Relaxed structures: W2S3Se

In W2S3Se, one Se atom in 4 was replaced by P or Bi. All runs used one cell of 24 atoms, in which the atoms and the lattice relaxed.

P substituting for Se in W2S3Se (Pmm2), 1 in 4, relaxed in PBE+D3(BJ) (VASP):
24
Lattice="-3.1884 0.0008 -5.5193 3.1884 0.0008 -5.5193 0 -12.1169 0.0018" pbc="T T T"
Se 0 -7.74 -9.197
P 0 -4.454 -9.195
W 0 -0.024 -9.195
S 0 -1.599 -7.369
S 0 -10.584 -7.348
W 0 -6.004 -7.35
S -1.604 -7.573 -6.449
S 1.604 -7.573 -6.449
S -1.59 -4.449 -6.441
S 1.59 -4.449 -6.441
W -1.592 -0.038 -6.438
W 1.592 -0.038 -6.438
S -1.59 -10.588 -4.6
S 1.59 -10.588 -4.6
W -1.611 -6.005 -4.62
W 1.611 -6.005 -4.62
S -1.607 -1.594 -4.593
S 1.607 -1.594 -4.593
Se 0 -7.713 -3.671
Se 0 -4.312 -3.682
W 0 -0.037 -3.678
S 0 -10.591 -1.833
W 0 -6.005 -1.811
S 0 -1.593 -1.835

Bi substituting for Se in W2S3Se (Pmm2), 1 in 4, spin-polarized, relaxed in PBE+D3(BJ) (VASP):
24
Lattice="-3.1799 -0.0042 -5.5162 3.1799 -0.0042 -5.5162 0 -12.6783 -0.0094" pbc="T T T"
W 0 -12.625 -9.197
Se 0 -8.175 -9.198
Bi 0 -4.25 -9.192
S 0 -11.052 -7.36
W 0 -6.459 -7.351
S 0 -1.504 -7.338
S -1.595 -4.876 -6.451
S 1.595 -4.876 -6.451
W -1.593 -12.616 -6.443
W 1.593 -12.616 -6.443
S -1.589 -8.021 -6.445
S 1.589 -8.021 -6.445
S -1.592 -11.053 -4.605
S 1.592 -11.053 -4.605
W -1.616 -6.458 -4.633
W 1.616 -6.458 -4.633
S -1.581 -1.5 -4.598
S 1.581 -1.5 -4.598
W 0 -12.613 -3.678
Se 0 -8.154 -3.688
Se 0 -4.723 -3.677
S 0 -11.044 -1.842
W 0 -6.439 -1.816
S 0 -1.512 -1.833
